Crystal record: LaYRe2CSi2 (Cm)

LaYRe2CSi2 was built from Y2Fe2CSi2 (C2/m) by replacing 50% of the Y by La in an ordered pattern, then replacing Fe by Re.

Structure relaxed by r2SCAN in our DFT code. Relaxed separately: the hybrid HSE06 (our DFT code), PBEsol (our DFT code) and the machine-learned potential PET-OMat-S.

Computing times, on virtual CPUs of a shared AMD EPYC server
Method | k-points | One run
r2SCAN (our DFT code) | 10×10×7 | 3 min on 1 CPU
r2SCAN (VASP) | 10×10×7 | not given
PBEsol (our DFT code) | 10×10×7 | 1.9 min on 1 CPU
r2SCAN (our DFT code, second run) | 10×10×7 | 1.9 min on 1 CPU
HSE12 (our DFT code) | 8×8×6 | 2.5 min on 6 CPUs
HSE06 (our DFT code) | 8×8×6 | 1.9 min on 6 CPUs
PET-OMat-S | n/a | 1.1 s on 1 CPU
One run is the wall time to compute the 7-atom cell from scratch, at fixed geometry with those k-points, plus any analysis of its bands, orbitals and charges, which differs between methods.

The formation energy's elemental references include diamond-cubic C. HSE06 tends to make a metal's bands too wide and its moments too large, so a GGA is often nearer to measurement. The density of states is a broadened average over interpolated bands, and can be 20% or more from the value at the Fermi level itself.

Monoclinic, Cm (No. 8), with a = 11.153 Å, b = 4.074 Å, c = 7.142 Å, β = 128.5°
C 2a (0.0041, 0, 0.012)
Si 2a (0.1490, 0, 0.699), 2a (0.8494, 0, 0.296)
Re 2a (0.2053, 0, 0.091), 2a (0.7971, 0, 0.911)
La 2a (0.4275, 0, 0.695)
Y 2a (0.5676, 0, 0.296)

At 0 K, PET-OMat-S finds no imaginary vibration at the zone centre.

Method | Formation energy (eV/atom) | Volume per atom (Å³) | Bulk modulus (GPa) | Density of states at E_F (states/eV per atom)
r2SCAN | −0.660 | 18.15 | n/a | 0.51
HSE06 | −0.653 | 17.96 | n/a | 0.42
PBEsol | −0.600 | 17.61 | n/a | 0.54
PET-OMat-S | −0.598 | 18.18 | 119 | n/a

It has no band gap in r2SCAN. It has none in HSE12 or HSE06 either.